Relaxed structures: PtNi3Si4

In PtNi3Si4, every Pt atom was replaced by Co, Ru, Pd or Ir. Each began in the structure of PtNi3Si4, and the atoms and the lattice relaxed within its symmetry.

CoNi3Si4 (Pm), relaxed in PBE:
{"group": "Pm", "cell": {"a": 5.165, "b": 3.295, "c": 5.692, "beta": 90.17}, "sites": [["Co", "1b", 0.9928, 0.5, 0.1912], ["Ni", "1a", 0.0068, 0, 0.8087], ["Ni", "1a", 0.5059, 0, 0.6914], ["Ni", "1b", 0.4914, 0.5, 0.3101], ["Si", "1a", 0.1753, 0, 0.4166], ["Si", "1a", 0.6891, 0, 0.0839], ["Si", "1b", 0.3158, 0.5, 0.9233], ["Si", "1b", 0.8229, 0.5, 0.5748]]}

CoNi3Si4 (Pm), held on the lattice of PtNi3Si4, relaxed in PBE:
{"group": "Pm", "cell": {"a": 5.287, "b": 3.424, "c": 5.762, "beta": 90.21}, "sites": [["Co", "1b", 0.9949, 0.5, 0.8062], ["Ni", "1a", 0.0048, 0, 0.1933], ["Ni", "1a", 0.5031, 0, 0.3064], ["Ni", "1b", 0.4939, 0.5, 0.6926], ["Si", "1a", 0.1767, 0, 0.5858], ["Si", "1a", 0.6925, 0, 0.9134], ["Si", "1b", 0.313, 0.5, 0.0785], ["Si", "1b", 0.8211, 0.5, 0.4238]]}
